Fe2RuAl3 (P4/mmm)

This crystal was derived from Fe2IrAl3 (P4/mmm) by replacing Ir by Ru.

Method
Structure relaxed by r2SCAN in the program VASP. Also run on that structure: PBEsol+SOC (VASP). Relaxed separately: PBEsol (VASP) and the machine-learned potential PET-OMat-S.

Computing times, on virtual CPUs of a shared AMD EPYC server
Method | k-points | One run
r2SCAN (VASP) | 13×13×5 | not given
PBEsol (VASP) | 13×13×5 | not given
PBEsol+SOC (VASP) | 13×13×5 | not given
HLE17 (VASP) | 13×13×5 | not given
PET-OMat-S | n/a | under 1 s on 1 CPU
PBEsol+DMFT (w2dynamics) | 18×18×6 | 12 min on 8 CPUs
One run is the wall time to compute the 6-atom cell from scratch, at fixed geometry with those k-points, plus any analysis of its bands, orbitals and charges, which differs between methods. DMFT's k-points and times are for primitive cells, which can have fewer atoms, and one run covers its bands and all the iterations of its loop.

r2SCAN tends to overstate a metal's moments. The density of states is a broadened average over interpolated bands, and can be 20% or more from the value at the Fermi level itself. Bulk Fe2RuAl3 was computed with parallel spins. At its relaxed geometry under PBEsol, the lower of two antiparallel starts ends within 15 meV per magnetic atom, so the true order is left open. That test may not hold for r2SCAN, which finds much larger moments.

Properties
Property | r2SCAN | PBEsol | PBEsol+SOC | PET-OMat-S
Formation energy (eV/atom) | −0.386 | −0.444 | n/a | −0.422
Spin moment per atom (μB) | 0.64 | 0.26 | 0.47 | n/a
Volume per atom (Å³) | 12.76 | 12.13 | n/a | 12.62
Bulk modulus (GPa) | n/a | n/a | n/a | 154
Density of states at E_F (states/eV per atom) | 0.67 | 0.95 | 0.86 | n/a

It has no band gap in r2SCAN, and the states at the Fermi level are mainly Fe d. Dynamical mean-field theory (PBEsol+DMFT in w2dynamics; U = 6.6 eV and J = 0.82 eV on Fe d; U = 4.7 eV and J = 0.62 eV on Ru d) describes the paramagnet at 600 K. Such results depend on U and J. The paramagnet is a metal whose quasiparticles are damped, so its mass enhancement is rough. It has a mass enhancement of 2.4 and unscreened d moments of up to 1.1 μB.

Stability
At 0 K, PET-OMat-S finds it unstable, with imaginary vibration in a supercell of 24 atoms (down to 54i cm⁻¹).

Structure
The crystal is tetragonal (P4/mmm). Its primitive cell in POSCAR format:
Fe2RuAl3
1.0
3.0417 0 0
0 3.0417 0
0 0 8.2753
Al Fe Ru
3 2 1
Direct
0.5 0.5 0.5
0.5 0.5 0.1687
0.5 0.5 0.8313
0 0 0.346
0 0 0.654
0 0 0